Relaxed structures from a DFT study of Sn on Nb's site in Nb2O5 (C2/c)

They can include metastable forms and reference structures, such as a clean host or a free molecule. Learned potentials proposed many of the starting structures, and made any amorphous part.

A periodic cell (Nb19O50Sn, charge -1), relaxed in r2SCAN:
70
Lattice="6.3972 -7.3394 0.0298 -7.8231 -2.4465 5.3619 -4.9713 -7.3394 -5.4214" pbc="T T T"
Nb -0.654 -13.527 -4.057
Nb -3.54 -11.095 -4.053
O -5.341 -6.93 -4.078
Sn -3.498 -6.143 -3.965
O -1.728 -15.049 -3.403
O -1.75 -10.146 -3.4
O 2.1 -11.897 -2.894
O -4.269 -9.518 -2.897
O -7.096 -10.057 -2.553
O -0.69 -12.513 -2.522
O -0.727 -7.596 -2.522
O -3.234 -11.888 -2.016
O 3.161 -9.411 -1.992
O -3.245 -6.961 -2.025
O -6.053 -12.638 -1.406
Nb -1.476 -11.017 -1.378
O 0.326 -10.248 -1.356
Nb -7.823 -8.515 -1.384
Nb -4.251 -8.535 -1.372
O -6.032 -7.8 -1.362
Nb -4.324 -13.525 -1.324
Nb 2.107 -10.946 -1.345
Nb -1.41 -6.051 -1.334
Nb 2.159 -6.067 -1.34
O 0.37 -5.335 -1.337
O -2.415 -14.307 -0.697
O -8.84 -11.877 -0.738
O -2.449 -9.423 -0.703
O 3.953 -6.973 -0.678
O -2.458 -4.528 -0.71
O -4.981 -14.957 -0.301
O -4.972 -10.062 -0.201
O 1.432 -7.634 -0.207
O -4.977 -5.164 -0.209
O 1.428 -2.741 -0.157
O -7.803 -14.401 0.147
O -7.805 -9.502 0.148
O -1.422 -11.944 0.197
O -1.425 -7.061 0.177
O -1.426 -2.171 0.176
O -10.328 -10.186 0.608
O -3.949 -12.595 0.686
O -3.943 -7.693 0.676
O 2.454 -5.266 0.688
O -3.946 -2.803 0.669
O -6.772 -11.765 1.302
Nb -4.991 -11.065 1.325
Nb -8.581 -11.034 1.31
Nb -2.143 -8.623 1.337
O -6.749 -6.885 1.326
Nb -8.529 -6.148 1.308
Nb -4.968 -6.147 1.326
O -0.372 -4.44 1.324
Nb -2.153 -3.709 1.343
O -0.352 -9.324 1.351
Nb 1.432 -8.575 1.356
O -3.166 -10.148 1.995
O -9.53 -7.688 1.981
O -3.167 -5.253 1.991
O -5.683 -9.509 2.49
O 0.727 -7.037 2.465
O -5.678 -4.634 2.518
O -8.526 -5.162 2.846
O -2.13 -7.606 2.856
O -4.647 -6.983 3.364
O -4.651 -2.09 3.363
Nb -2.853 -10.972 4.039
O -1.073 -10.238 4.033
Nb -2.839 -6.066 4.04
Nb -5.686 -3.613 4.053

A periodic cell (Nb19O50Sn, charge +1), relaxed in r2SCAN:
70
Lattice="6.3972 -7.3394 0.0298 -7.8231 -2.4465 5.3619 -4.9713 -7.3394 -5.4214" pbc="T T T"
Nb -0.73 -13.513 -4.063
Nb -3.533 -11.063 -4.072
O -5.431 -6.987 -4.074
Sn -3.592 -6.351 -4.058
O -1.76 -15.055 -3.382
O -1.734 -10.139 -3.4
O 2.84 -11.841 -2.962
O -4.269 -9.524 -2.901
O -0.775 -7.48 -2.637
O -0.673 -12.537 -2.518
O -7.108 -10.053 -2.532
O -3.269 -6.988 -2.061
O -3.182 -11.902 -1.994
O 3.157 -9.384 -1.967
Nb -1.497 -10.986 -1.452
O 0.428 -10.382 -1.514
O -6.07 -12.648 -1.393
Nb -4.282 -8.555 -1.361
Nb -7.83 -8.503 -1.388
O -6.044 -7.794 -1.358
O 0.313 -5.356 -1.363
Nb -4.357 -13.514 -1.251
Nb -1.454 -6.103 -1.288
Nb 2.116 -6.057 -1.35
Nb 2.2 -10.86 -1.135
O -8.848 -11.889 -0.749
O -2.415 -9.419 -0.726
O 3.919 -6.977 -0.687
O -2.44 -14.322 -0.623
O -2.436 -4.553 -0.609
O -5.007 -14.971 -0.272
O -4.956 -5.236 -0.293
O -4.967 -10.07 -0.2
O 1.406 -7.633 -0.203
O 1.418 -2.768 -0.197
O -7.787 -9.525 0.127
O -7.812 -14.406 0.158
O -1.345 -11.841 0.223
O -1.401 -7.093 0.211
O -1.45 -2.191 0.203
O -3.923 -12.538 0.637
O -10.31 -10.242 0.554
O -3.974 -2.814 0.645
O -3.936 -7.719 0.667
O 2.437 -5.267 0.683
Nb -8.464 -5.939 1.23
O -6.753 -11.805 1.319
Nb -8.53 -11.037 1.258
O -6.796 -6.894 1.316
Nb -4.978 -6.173 1.285
Nb -4.998 -11.034 1.354
O -0.354 -9.353 1.353
Nb -2.15 -8.652 1.357
Nb 1.369 -8.487 1.408
O -0.34 -4.471 1.384
Nb -2.097 -3.747 1.391
O -3.174 -10.157 2.018
O -3.191 -5.264 1.982
O -9.934 -7.4 2.162
O -5.692 -4.647 2.44
O -5.717 -9.499 2.475
O 0.697 -7.013 2.492
O -2.131 -7.626 2.866
O -8.527 -5.125 2.857
O -4.662 -2.098 3.35
O -4.669 -6.993 3.351
Nb -2.86 -6.101 4.03
Nb -5.671 -3.649 3.983
Nb -2.84 -10.951 4.088
O -1.05 -10.242 4.073

A periodic cell (Nb47O120Sn, charge -1), relaxed in r2SCAN:
168
Lattice="-12.7944 0 -0.0595 -3.5454 7.3394 -10.813 -3.5454 -7.3394 -10.813" pbc="T T T"
O -17.42 -0.404 -21.021
O -7.475 0.419 -20.285
O -10.264 -0.367 -19.628
O -12.793 0.268 -19.12
O -15.648 -0.277 -18.77
O -11.755 -2.09 -18.259
O -18.168 0.37 -18.285
Nb -9.954 -1.183 -17.597
Nb -6.386 -1.2 -17.572
O -8.167 -0.464 -17.577
Nb -12.767 1.242 -17.58
Nb -16.326 1.279 -17.596
O -14.555 1.993 -17.58
O -17.373 -2.088 -16.968
O -17.374 2.811 -16.962
O -10.968 0.359 -16.928
O -7.099 -2.737 -16.416
O -13.481 -0.286 -16.398
O -7.098 2.167 -16.413
O -9.948 -2.179 -16.065
O -16.353 0.271 -16.078
O -9.942 2.716 -16.042
O -12.467 -2.833 -15.565
O -6.074 -0.368 -15.532
O -12.462 2.088 -15.54
O -8.874 -4.456 -14.896
Nb -10.662 -3.721 -14.895
Nb -7.097 -3.723 -14.876
O -15.285 -2.007 -14.926
Nb -17.065 -1.277 -14.917
Nb -13.493 -1.31 -14.869
O -8.88 0.454 -14.883
Nb -10.673 1.177 -14.871
Nb -7.096 1.176 -14.881
O -15.282 2.9 -14.905
Nb -17.068 3.628 -14.913
Nb -13.497 3.638 -14.891
O -5.297 -2.815 -14.214
O -11.689 -0.37 -14.239
O -5.292 2.08 -14.209
O -11.678 4.519 -14.23
O -14.177 -4.595 -13.796
O -7.82 -2.18 -13.722
O -14.219 0.264 -13.735
O -7.81 2.728 -13.719
O -14.19 5.162 -13.72
O -17.052 -5.167 -13.388
O -10.644 -2.751 -13.358
O -17.063 -0.286 -13.386
O -17.058 4.609 -13.376
O -10.653 2.157 -13.336
O -13.172 -2.107 -12.86
O -13.179 2.798 -12.853
O -6.781 -4.532 -12.841
O -6.796 0.355 -12.835
O -6.783 5.257 -12.829
Nb -11.375 -6.072 -12.195
Nb -7.804 -6.066 -12.175
O -9.586 -5.345 -12.199
Nb -14.278 -3.761 -12.155
Nb -4.976 -3.616 -12.162
O -16.003 -2.87 -12.249
Nb -11.447 -1.228 -12.201
Nb -7.847 -1.184 -12.19
O -9.625 -0.49 -12.214
Nb -14.209 1.257 -12.21
Nb -4.991 1.255 -12.166
O -15.998 1.98 -12.215
Nb -11.381 3.711 -12.182
Nb -7.806 3.711 -12.183
O -9.591 4.434 -12.182
Nb -14.206 6.188 -12.19
Nb -4.982 6.158 -12.16
O -12.367 -4.532 -11.539
O -6.014 -2.091 -11.516
O -12.408 0.355 -11.533
O -6.006 2.804 -11.515
O -12.396 5.248 -11.544
O -14.932 -5.187 -11.146
O -14.928 4.598 -11.063
O -8.532 -2.73 -11.017
O -14.925 -0.284 -11.044
O -8.527 2.158 -11.03
O -8.524 7.063 -11.02
O -11.352 -7.057 -10.663
O -4.969 -4.612 -10.634
O -11.368 -2.166 -10.639
O -4.98 0.272 -10.632
O -11.374 2.722 -10.648
O -4.975 5.164 -10.633
O -7.501 -5.254 -10.154
O -13.896 -2.82 -10.166
O -13.896 2.077 -10.164
O -7.504 -0.37 -10.146
O -7.499 4.529 -10.139
Nb -5.639 -6.186 -9.478
O -10.301 -4.444 -9.482
Nb -12.079 -3.708 -9.498
Nb -8.507 -3.732 -9.49
O -3.911 -1.995 -9.47
Nb -14.914 -1.28 -9.518
Nb -5.7 -1.28 -9.478
O -10.304 0.448 -9.49
Nb -12.09 1.171 -9.499
Nb -8.519 1.175 -9.493
O -3.908 2.903 -9.461
Nb -14.912 3.625 -9.527
Nb -5.695 3.622 -9.47
O -10.314 5.366 -9.503
Nb -12.12 6.093 -9.503
Nb -8.528 6.075 -9.488
Sn -14.87 -6.154 -9.408
O -13.078 -5.255 -8.826
O -6.717 -2.817 -8.82
O -13.113 -0.371 -8.845
O -6.715 2.076 -8.826
O -13.113 4.523 -8.844
O -2.871 -4.565 -8.315
O -9.236 -2.175 -8.32
O -2.84 0.274 -8.298
O -9.236 2.73 -8.344
O -2.839 5.176 -8.303
O -12.086 -2.73 -7.956
O -12.089 2.157 -7.962
O -5.688 -5.173 -7.938
O -5.692 -0.286 -7.947
O -5.684 4.605 -7.936
O -14.607 -2.078 -7.467
O -14.61 2.807 -7.47
O -8.217 -4.546 -7.435
O -8.209 0.359 -7.449
Nb -6.4 -3.661 -6.777
Nb -2.839 -3.624 -6.764
O -4.625 -2.902 -6.754
Nb -12.798 -1.185 -6.796
Nb -9.219 -1.193 -6.789
O -11.013 -0.466 -6.792
Nb -6.406 1.254 -6.777
Nb -2.832 1.26 -6.765
O -4.619 1.982 -6.774
Nb -12.803 3.707 -6.808
Nb -9.231 3.702 -6.8
O -11.017 4.429 -6.802
O -7.43 -2.102 -6.125
O -13.824 0.36 -6.147
O -7.426 2.799 -6.137
O -9.943 2.143 -5.662
O -9.956 -2.725 -5.617
O -3.553 -0.28 -5.599
O -12.797 -2.168 -5.259
O -12.799 2.722 -5.271
O -6.394 0.269 -5.245
O -2.524 -2.806 -4.708
O -8.916 -0.363 -4.741
O -2.524 2.078 -4.714
O -5.333 -1.99 -4.067
Nb -7.13 -1.27 -4.076
Nb -3.554 -1.262 -4.062
O -11.729 0.456 -4.099
Nb -13.516 1.179 -4.103
Nb -9.948 1.198 -4.099
O -1.741 -0.363 -3.39
O -8.125 2.068 -3.438
O -4.258 0.278 -2.897
O -7.105 -0.289 -2.542
O -9.629 0.366 -2.059
O -12.447 -0.454 -1.42
O -2.455 0.361 -0.695

A periodic cell (Nb47O120Sn, charge +1), relaxed in r2SCAN:
168
Lattice="-12.7944 0 -0.0595 -3.5454 7.3394 -10.813 -3.5454 -7.3394 -10.813" pbc="T T T"
O -7.562 0.387 -20.26
O -10.3 -0.363 -19.617
O -12.81 0.274 -19.118
O -15.697 -0.129 -18.876
O -18.195 0.368 -18.31
O -11.761 -2.082 -18.249
Nb -9.964 -1.185 -17.58
Nb -6.404 -1.218 -17.559
O -8.175 -0.471 -17.56
Nb -12.794 1.236 -17.578
O -14.587 1.986 -17.587
Nb -16.351 1.244 -17.542
O -17.373 -2.069 -16.959
O -10.974 0.368 -16.926
O -17.326 2.812 -16.857
O -7.055 2.133 -16.494
O -7.105 -2.738 -16.405
O -13.491 -0.275 -16.393
O -9.92 2.744 -16.051
O -9.953 -2.165 -16.04
O -16.319 0.258 -16.038
O -12.472 -2.813 -15.551
O -12.438 2.093 -15.553
O -6.06 -0.353 -15.531
O -8.889 -4.45 -14.88
Nb -10.674 -3.702 -14.878
Nb -7.118 -3.722 -14.859
O -15.3 -2.012 -14.915
Nb -17.091 -1.295 -14.889
Nb -13.524 -1.308 -14.864
O -8.86 0.477 -14.904
Nb -10.647 1.196 -14.896
Nb -7.076 1.206 -14.911
O -15.223 2.883 -14.861
Nb -16.971 3.617 -14.871
Nb -13.435 3.655 -14.908
O -5.31 -2.818 -14.193
O -11.679 -0.356 -14.232
O -5.282 2.109 -14.21
O -11.662 4.539 -14.24
O -14.175 -4.601 -13.76
O -7.793 2.749 -13.756
O -14.191 5.175 -13.766
O -7.822 -2.168 -13.71
O -14.208 0.274 -13.727
O -17.063 -5.158 -13.364
O -17.07 -0.281 -13.376
O -10.64 2.172 -13.358
O -17.045 4.645 -13.365
O -10.647 -2.74 -13.332
O -13.164 -2.097 -12.854
O -13.156 2.82 -12.858
O -6.798 -4.525 -12.818
O -6.797 0.37 -12.848
O -6.777 5.269 -12.843
Nb -11.443 -1.133 -12.285
Nb -11.395 -6.052 -12.184
O -9.604 -5.317 -12.18
O -16.015 -2.862 -12.235
Nb -7.832 -1.163 -12.186
O -9.623 -0.46 -12.227
Nb -14.216 1.304 -12.222
Nb -4.995 1.263 -12.163
O -16.008 2.009 -12.234
Nb -11.356 3.716 -12.186
Nb -7.792 3.712 -12.201
O -9.573 4.448 -12.195
Nb -14.2 6.168 -12.227
Nb -4.976 6.182 -12.151
Nb -7.834 -6.039 -12.149
Nb -14.291 -3.749 -12.125
Nb -4.986 -3.613 -12.135
O -12.382 -4.52 -11.455
O -6.027 -2.078 -11.51
O -12.407 0.385 -11.545
O -6.006 2.817 -11.517
O -12.379 5.259 -11.542
O -14.946 -5.18 -11.096
O -14.919 4.595 -11.081
O -8.556 -2.713 -11.003
O -14.944 -0.222 -11.042
O -8.523 2.169 -11.046
O -8.538 7.071 -11.018
O -11.342 -7.062 -10.676
O -11.353 2.738 -10.651
O -4.973 -4.599 -10.598
O -11.314 -2.039 -10.613
O -4.986 0.286 -10.626
O -4.984 5.179 -10.63
O -13.884 -2.724 -10.2
O -13.885 2.103 -10.168
O -13.858 6.906 -10.245
O -7.535 -5.243 -10.145
O -7.506 -0.356 -10.143
O -7.501 4.536 -10.146
Nb -12.028 -3.458 -9.583
Sn -14.965 -6.334 -9.486
Nb -5.723 -6.167 -9.476
O -10.362 -4.421 -9.46
Nb -8.549 -3.698 -9.474
O -3.905 -1.976 -9.472
Nb -5.704 -1.264 -9.47
Nb -14.934 -1.204 -9.515
O -10.3 0.476 -9.482
Nb -12.085 1.199 -9.489
Nb -8.516 1.201 -9.499
O -3.902 2.917 -9.462
Nb -14.911 3.641 -9.531
Nb -5.69 3.636 -9.469
O -10.311 5.353 -9.473
Nb -12.091 6.074 -9.521
Nb -8.517 6.071 -9.491
O -6.731 -2.812 -8.829
O -13.11 -0.332 -8.827
O -6.711 2.089 -8.825
O -13.11 4.552 -8.834
O -13.483 -4.934 -8.639
O -14.906 -4.496 -8.416
O -9.244 -2.158 -8.313
O -2.847 0.314 -8.29
O -9.233 2.742 -8.337
O -2.846 5.191 -8.311
O -12.079 2.187 -7.954
O -5.682 -5.184 -7.932
O -12.085 -2.661 -7.941
O -5.688 -0.282 -7.934
O -5.693 4.618 -7.933
O -14.605 2.83 -7.464
O -8.2 -4.541 -7.424
O -14.61 -2.014 -7.434
O -8.2 0.375 -7.447
O -4.528 -3.022 -6.902
Nb -6.418 -3.655 -6.794
Nb -9.204 -1.161 -6.782
Nb -12.774 -1.134 -6.763
O -10.991 -0.429 -6.766
Nb -6.404 1.28 -6.778
Nb -2.829 1.3 -6.752
O -4.616 2.005 -6.762
Nb -12.796 3.726 -6.793
Nb -9.234 3.713 -6.794
O -11.019 4.462 -6.793
Nb -2.743 -3.496 -6.556
O -7.395 -2.084 -6.144
O -13.819 0.392 -6.137
O -7.429 2.814 -6.126
O -9.928 -2.722 -5.638
O -3.542 -0.272 -5.595
O -9.951 2.164 -5.647
O -12.798 2.746 -5.252
O -12.801 -2.156 -5.243
O -6.387 0.291 -5.245
O -2.528 -2.8 -4.74
O -8.901 -0.354 -4.742
O -2.532 2.089 -4.701
O -5.316 -1.983 -4.104
Nb -7.113 -1.232 -4.074
O -11.731 0.464 -4.089
Nb -13.511 1.207 -4.089
Nb -9.95 1.211 -4.091
Nb -3.584 -1.166 -4.01
O -1.74 -0.346 -3.384
O -8.132 2.083 -3.42
O -4.3 0.317 -2.91
O -7.085 -0.268 -2.539
O -9.616 0.366 -2.058
O -12.432 -0.437 -1.386
O -2.483 0.375 -0.707

A periodic cell (Nb19O50Sn, charge +1), relaxed in r2SCAN:
70
Lattice="6.3972 -7.3394 0.0298 -7.8231 -2.4465 5.3619 -4.9713 -7.3394 -5.4214" pbc="T T T"
O 1.108 -13.989 -4.487
Nb -0.81 -13.412 -4.068
Nb -3.565 -10.979 -4.103
Sn -3.309 -6.178 -3.816
O -1.706 -15.016 -3.398
O -1.724 -10.15 -3.379
O 2.148 -11.951 -2.858
O -4.24 -9.449 -2.93
O -0.689 -12.51 -2.487
O -7.091 -10.058 -2.511
O -0.72 -7.6 -2.51
O -3.229 -11.814 -2.076
O 3.188 -9.426 -2.005
O -3.225 -6.979 -1.95
Nb -4.148 -13.284 -1.397
Nb -1.342 -10.896 -1.38
Nb -7.81 -8.534 -1.379
O -6.027 -7.769 -1.429
Nb 2.182 -6.094 -1.386
O -5.99 -12.791 -1.279
Nb 2.199 -10.985 -1.324
O 0.412 -10.206 -1.31
Nb -4.266 -8.558 -1.322
Nb -1.333 -6.069 -1.264
O 0.404 -5.313 -1.286
O -8.809 -11.832 -0.762
O -2.419 -9.416 -0.71
O 3.922 -6.96 -0.705
O -2.413 -4.528 -0.678
O -2.617 -14.418 -0.633
O -4.945 -10.117 -0.227
O 1.425 -7.598 -0.173
O -4.948 -5.166 -0.204
O 1.438 -2.723 -0.235
O -5.835 -15.583 -0.041
O -1.481 -11.968 0.121
O -7.978 -14.283 0.198
O -7.763 -9.486 0.161
O -1.388 -7.069 0.244
O -1.394 -2.144 0.204
O -10.29 -10.197 0.615
O -4.011 -12.709 0.676
O -3.93 -7.717 0.672
O 2.425 -5.25 0.735
O -3.917 -2.784 0.688
O -6.753 -11.784 1.313
Nb -4.978 -11.099 1.337
Nb -8.546 -11.033 1.309
O -0.34 -9.341 1.347
O -6.729 -6.886 1.282
Nb -4.944 -6.155 1.329
Nb -8.487 -6.117 1.31
Nb -2.136 -8.63 1.376
Nb 1.426 -8.582 1.359
O -0.35 -4.415 1.378
Nb -2.146 -3.693 1.36
O -3.177 -10.172 1.973
O -9.438 -7.686 2.042
O -3.126 -5.252 1.998
O -5.713 -9.524 2.45
O -5.643 -4.621 2.477
O 0.719 -7.088 2.592
O -8.527 -5.164 2.845
O -2.15 -7.633 2.896
O -4.65 -6.981 3.355
O -4.629 -2.067 3.361
O -1.066 -10.308 3.921
Nb -2.845 -6.06 4.044
Nb -5.659 -3.598 4
Nb -2.849 -10.963 4.051

A periodic cell (Nb19O50Sn, charge +1), relaxed in HSE06:
70
Lattice="6.3972 -7.3394 0.0298 -7.8231 -2.4465 5.3619 -4.9713 -7.3394 -5.4214" pbc="T T T"
Nb -0.759 -13.512 -4.079
Nb -3.515 -11.057 -4.053
O -5.455 -6.898 -4.085
Sn -3.592 -6.357 -4.027
O -1.768 -15.027 -3.371
O -1.716 -10.107 -3.388
O 2.871 -11.885 -2.931
O -4.237 -9.537 -2.833
O -0.809 -7.466 -2.695
O -0.714 -12.511 -2.596
O -7.149 -10.039 -2.618
O -3.281 -7.023 -2.056
O -3.158 -11.898 -1.991
O 3.158 -9.417 -1.975
Nb -1.525 -10.995 -1.475
O 0.46 -10.473 -1.493
O -6.075 -12.746 -1.383
Nb -7.844 -8.514 -1.405
O -6.047 -7.899 -1.374
O 0.32 -5.453 -1.359
Nb -4.274 -8.567 -1.344
Nb -1.457 -6.1 -1.311
Nb 2.136 -6.07 -1.339
Nb -4.36 -13.549 -1.218
Nb 2.212 -10.849 -1.118
O -8.842 -11.914 -0.736
O -2.415 -9.456 -0.724
O 3.922 -7.01 -0.681
O -2.418 -14.348 -0.618
O -2.424 -4.574 -0.604
O -4.957 -14.961 -0.241
O -4.917 -5.22 -0.206
O -4.944 -10.051 -0.133
O 1.433 -7.605 -0.117
O 1.453 -2.756 -0.117
O -7.849 -14.424 0.086
O -7.834 -9.539 0.055
O -1.452 -7.102 0.133
O -1.471 -2.202 0.129
O -1.374 -11.857 0.163
O -10.31 -10.23 0.547
O -3.934 -12.519 0.629
O -3.982 -2.792 0.611
O -3.947 -7.696 0.662
O 2.429 -5.239 0.68
Nb -8.457 -5.917 1.194
O -6.753 -11.684 1.321
Nb -8.548 -11.02 1.252
Nb -2.173 -8.633 1.345
O -6.778 -6.785 1.312
Nb -4.949 -6.16 1.309
Nb -4.98 -11.028 1.361
O -0.368 -9.245 1.358
Nb 1.37 -8.473 1.435
O -0.336 -4.378 1.393
Nb -2.1 -3.742 1.364
O -3.17 -10.124 2.018
O -3.174 -5.237 1.989
O -9.947 -7.396 2.182
O -5.676 -9.521 2.546
O -5.647 -4.662 2.521
O 0.732 -7.033 2.56
O -2.171 -7.611 2.804
O -8.556 -5.102 2.772
O -4.674 -2.124 3.344
O -4.676 -7.024 3.355
Nb -2.878 -6.103 4.022
Nb -5.654 -3.654 4.004
Nb -2.851 -10.959 4.066
O -1.052 -10.345 4.072

A periodic cell (Nb19O50Sn, charge -1), relaxed in HSE06:
70
Lattice="6.3972 -7.3394 0.0298 -7.8231 -2.4465 5.3619 -4.9713 -7.3394 -5.4214" pbc="T T T"
Nb -0.682 -13.517 -4.069
O -5.374 -6.838 -4.078
Nb -3.529 -11.084 -4.039
Sn -3.488 -6.142 -3.951
O -1.728 -15.028 -3.397
O -1.742 -10.119 -3.397
O 2.136 -11.911 -2.811
O -4.235 -9.527 -2.826
O -0.732 -12.495 -2.59
O -7.132 -10.047 -2.622
O -0.761 -7.584 -2.591
O -3.227 -11.901 -2.023
O 3.155 -9.436 -1.995
O -3.249 -6.993 -2.029
O -6.065 -12.737 -1.408
Nb -1.493 -11.023 -1.394
O 0.33 -10.348 -1.354
Nb -7.835 -8.526 -1.398
Nb -4.24 -8.546 -1.352
O -6.031 -7.904 -1.365
Nb -1.419 -6.06 -1.351
Nb -4.315 -13.533 -1.307
Nb 2.118 -10.947 -1.321
Nb 2.172 -6.078 -1.326
O 0.37 -5.44 -1.337
O -2.4 -14.339 -0.691
O -8.832 -11.907 -0.732
O -2.449 -9.449 -0.697
O 3.954 -7.002 -0.675
O -2.447 -4.558 -0.706
O -4.937 -14.92 -0.263
O -4.937 -10.047 -0.13
O 1.465 -7.618 -0.134
O -4.941 -5.146 -0.138
O 1.462 -2.729 -0.09
O -7.843 -14.417 0.076
O -1.458 -11.956 0.127
O -7.838 -9.52 0.077
O -1.46 -7.074 0.106
O -1.462 -2.184 0.105
O -10.311 -10.181 0.595
O -3.953 -12.565 0.682
O -3.949 -7.663 0.673
O 2.435 -5.235 0.68
O -3.95 -2.775 0.67
O -6.762 -11.665 1.308
Nb -4.975 -11.055 1.341
Nb -8.589 -11.033 1.296
Nb -2.155 -8.61 1.323
O -6.747 -6.775 1.325
Nb -8.539 -6.135 1.292
Nb -4.953 -6.137 1.342
O -0.37 -4.336 1.329
Nb -2.164 -3.702 1.326
O -0.355 -9.22 1.35
Nb 1.443 -8.566 1.375
O -3.156 -10.116 2
O -9.511 -7.656 1.984
O -3.162 -5.225 1.991
O 0.761 -7.059 2.535
O -5.648 -9.523 2.558
O -5.639 -4.649 2.583
O -2.168 -7.594 2.789
O -8.563 -5.145 2.777
O -4.657 -7.013 3.36
O -4.658 -2.121 3.363
Nb -2.867 -10.978 4.022
O -1.069 -10.347 4.039
Nb -2.855 -6.075 4.023
Nb -5.67 -3.627 4.063

A periodic cell (Nb19O50Sn, net moment 1 μB), relaxed in HSE06:
70
Lattice="6.3972 -7.3394 0.0298 -7.8231 -2.4465 5.3619 -4.9713 -7.3394 -5.4214" pbc="T T T"
Nb -0.692 -13.514 -4.059
Nb -3.518 -11.039 -4.084
O -5.383 -6.833 -4.061
Sn -3.492 -6.196 -3.868
O -1.738 -15.017 -3.386
O -1.74 -10.11 -3.395
O 2.138 -11.912 -2.822
O -4.231 -9.508 -2.834
O -0.753 -12.477 -2.582
O -7.144 -10.048 -2.604
O -0.765 -7.581 -2.588
O -3.243 -11.86 -2.047
O 3.166 -9.442 -1.994
O -3.249 -7.005 -1.981
Nb -4.208 -13.375 -1.406
Nb -1.412 -10.971 -1.387
Nb -7.83 -8.543 -1.41
O -6.048 -7.898 -1.36
O -6.025 -12.825 -1.344
Nb 2.164 -10.964 -1.318
O 0.368 -10.319 -1.326
Nb -4.251 -8.57 -1.329
Nb -1.393 -6.065 -1.334
Nb 2.18 -6.081 -1.325
O 0.381 -5.429 -1.33
O -2.538 -14.384 -0.688
O -8.828 -11.905 -0.737
O -2.444 -9.452 -0.701
O 3.955 -6.998 -0.662
O -2.438 -4.554 -0.697
O -4.96 -15.024 -0.303
O -4.942 -10.066 -0.135
O 1.467 -7.604 -0.125
O -4.931 -5.15 -0.144
O 1.453 -2.713 -0.135
O -7.838 -14.421 0.09
O -1.481 -11.982 0.084
O -7.84 -9.517 0.074
O -1.45 -7.073 0.123
O -1.457 -2.182 0.109
O -10.315 -10.17 0.59
O -3.971 -12.583 0.671
O -3.951 -7.67 0.683
O 2.437 -5.212 0.686
O -3.944 -2.771 0.671
O -6.764 -11.662 1.315
Nb -8.582 -11.023 1.29
O -0.355 -9.219 1.349
Nb -2.162 -8.607 1.338
O -6.76 -6.768 1.3
Nb -8.563 -6.139 1.297
Nb -4.961 -6.14 1.34
Nb -2.154 -3.707 1.331
Nb -4.976 -11.064 1.351
Nb 1.442 -8.584 1.364
O -0.358 -4.323 1.354
O -3.16 -10.122 1.998
O -9.527 -7.668 1.996
O -3.143 -5.224 1.992
O 0.759 -7.028 2.535
O -5.647 -9.526 2.562
O -5.634 -4.641 2.563
O -2.17 -7.602 2.806
O -8.566 -5.148 2.773
O -4.67 -2.107 3.346
O -4.65 -7.006 3.365
Nb -2.866 -10.971 4.028
O -1.071 -10.344 4.023
Nb -2.87 -6.091 4.035
Nb -5.671 -3.612 4.036

A periodic cell (Nb19O50Sn, charge +1), relaxed in DD-RSH-CAM:
70
Lattice="6.3972 -7.3394 0.0298 -7.8231 -2.4465 5.3619 -4.9713 -7.3394 -5.4214" pbc="T T T"
Nb -0.761 -13.508 -4.088
O -5.455 -6.862 -4.085
Nb -3.513 -11.052 -4.049
Sn -3.589 -6.365 -4.004
O -1.768 -15.013 -3.361
O -1.71 -10.09 -3.383
O 2.888 -11.905 -2.925
O -4.223 -9.549 -2.815
O -0.824 -7.45 -2.717
O -0.724 -12.495 -2.626
O -7.17 -10.031 -2.648
O -3.29 -7.041 -2.056
O -3.143 -11.887 -2.002
O 3.159 -9.433 -1.989
Nb -1.536 -10.998 -1.496
O 0.475 -10.502 -1.492
O -6.078 -12.792 -1.37
Nb -7.846 -8.52 -1.418
O -6.049 -7.939 -1.376
O 0.325 -5.49 -1.353
Nb -4.271 -8.579 -1.337
Nb -1.457 -6.1 -1.32
Nb 2.143 -6.081 -1.327
Nb -4.368 -13.572 -1.185
Nb 2.213 -10.848 -1.109
O -8.844 -11.922 -0.728
O -2.418 -9.469 -0.725
O 3.924 -7.025 -0.673
O -2.411 -14.355 -0.61
O -2.42 -4.582 -0.597
O -4.942 -14.976 -0.217
O -4.899 -5.212 -0.18
O -4.931 -10.045 -0.111
O 1.447 -7.588 -0.085
O 1.466 -2.745 -0.097
O -7.851 -9.548 0.029
O -7.868 -14.435 0.061
O -1.38 -11.859 0.144
O -1.475 -7.111 0.106
O -1.482 -2.214 0.103
O -10.311 -10.219 0.542
O -3.94 -12.517 0.616
O -3.989 -2.779 0.597
O -3.951 -7.689 0.656
O 2.431 -5.225 0.677
Nb -8.551 -11.007 1.244
Nb -8.446 -5.9 1.171
O -6.752 -11.64 1.321
Nb -2.185 -8.619 1.335
O -6.766 -6.744 1.312
Nb -4.936 -6.149 1.32
Nb -2.101 -3.737 1.35
Nb -4.974 -11.023 1.369
O -0.375 -9.198 1.36
O -0.337 -4.346 1.397
Nb 1.365 -8.458 1.453
O -3.171 -10.112 2.018
O -3.168 -5.227 1.997
O -9.946 -7.409 2.198
O -5.63 -4.67 2.549
O -5.662 -9.533 2.571
O 0.747 -7.035 2.591
O -8.571 -5.093 2.743
O -2.189 -7.601 2.783
O -4.679 -2.13 3.336
O -4.68 -7.038 3.355
Nb -2.891 -6.109 4.017
Nb -5.652 -3.655 4.013
O -7.453 -3.046 4.038
Nb -2.856 -10.974 4.052
